Relaxed structures: CoNiSi4

In CoNiSi4, every Ni atom was replaced by Pd, Ir or Pt. Each began in the structure of CoNiSi4, and the atoms and the lattice relaxed within its symmetry.

CoPdSi4 (R-3m), relaxed in PBE (VASP):
{"group": "R-3m", "cell": {"a": 3.878, "c": 39.901}, "sites": [["Co", "6c", 0, 0, 0.3725], ["Pd", "6c", 0, 0, 0.1225], ["Si", "6c", 0, 0, 0.0566], ["Si", "6c", 0, 0, 0.1855], ["Si", "6c", 0, 0, 0.3142], ["Si", "6c", 0, 0, 0.4288]]}

CoIrSi4 (R-3m), relaxed in PBE (VASP):
{"group": "R-3m", "cell": {"a": 3.878, "c": 39.255}, "sites": [["Co", "6c", 0, 0, 0.372], ["Ir", "6c", 0, 0, 0.1221], ["Si", "6c", 0, 0, 0.0577], ["Si", "6c", 0, 0, 0.1857], ["Si", "6c", 0, 0, 0.313], ["Si", "6c", 0, 0, 0.4298]]}

CoPtSi4 (R-3m), relaxed in PBE (VASP):
{"group": "R-3m", "cell": {"a": 3.913, "c": 39.448}, "sites": [["Co", "6c", 0, 0, 0.3726], ["Pt", "6c", 0, 0, 0.1229], ["Si", "6c", 0, 0, 0.0562], ["Si", "6c", 0, 0, 0.1868], ["Si", "6c", 0, 0, 0.3136], ["Si", "6c", 0, 0, 0.4295]]}

CoPdSi4 (R-3m), held on the lattice of CoNiSi4, relaxed in PBE (VASP):
{"group": "R-3m", "cell": {"a": 3.802, "c": 37.401}, "sites": [["Co", "6c", 0, 0, 0.3726], ["Pd", "6c", 0, 0, 0.1225], ["Si", "6c", 0, 0, 0.0562], ["Si", "6c", 0, 0, 0.187], ["Si", "6c", 0, 0, 0.3128], ["Si", "6c", 0, 0, 0.4305]]}
